Relaxed structures: Ge2SiN4

One point defect at a time was put into Ge2SiN4: N vacancy; Ge-on-Si antisite. The perfect cell has 28 atoms. Its lattice was held, and the atoms relaxed.

A neutral N vacancy in Ge2SiN4 (I-42d), 28-atom cell, spin-polarized, relaxed in r2SCAN (VASP):
27
Lattice="0 0 -6.6104 0 6.7279 0 6.7279 0 0" pbc="T T T"
Si 3.353 3.358 -6.608
N 4.709 0.155 -5.959
Ge 5.8 1.678 -5.811
Ge 1.051 5.169 -5.748
N 4.772 3.19 -5.621
N 1.935 3.51 -5.633
Si 3.364 6.662 -4.895
N 0.192 1.366 -4.365
N 6.569 5.324 -4.317
Ge 1.666 2.468 -4.149
Ge 5.091 4.246 -4.148
N 3.167 1.39 -3.986
N 3.567 5.269 -3.92
Si 0.002 6.718 -3.306
N 5.321 3.196 -2.654
N 1.404 3.533 -2.656
Ge 4.262 1.678 -2.489
Ge 2.445 5.044 -2.46
N 5.305 0.161 -2.318
N 1.433 6.579 -2.339
Si 0.002 3.384 -1.635
N 3.189 1.985 -1.039
N 3.483 4.832 -0.935
Ge 1.67 0.889 -0.776
Ge 5.06 5.816 -0.824
N 0.117 1.947 -0.687
N 6.595 4.804 -0.626

A neutral Ge-on-Si antisite in Ge2SiN4 (I-42d), 28-atom cell, relaxed in PBEsol (VASP):
{"group": "P-4", "cell": {"a": 6.731, "c": 6.612}, "sites": [["Ge", "1b", 0, 0, 0.5], ["Ge", "4h", 0.1348, 0.7485, 0.1204], ["Ge", "4h", 0.2512, 0.3704, 0.3732], ["N", "4h", 0.0231, 0.2242, 0.3445], ["N", "4h", 0.0234, 0.2869, 0.8951], ["N", "4h", 0.2142, 0.5244, 0.6012], ["N", "4h", 0.2884, 0.5242, 0.1468], ["Si", "1c", 0.5, 0.5, 0], ["Si", "2g", 0, 0.5, 0.7471]]}
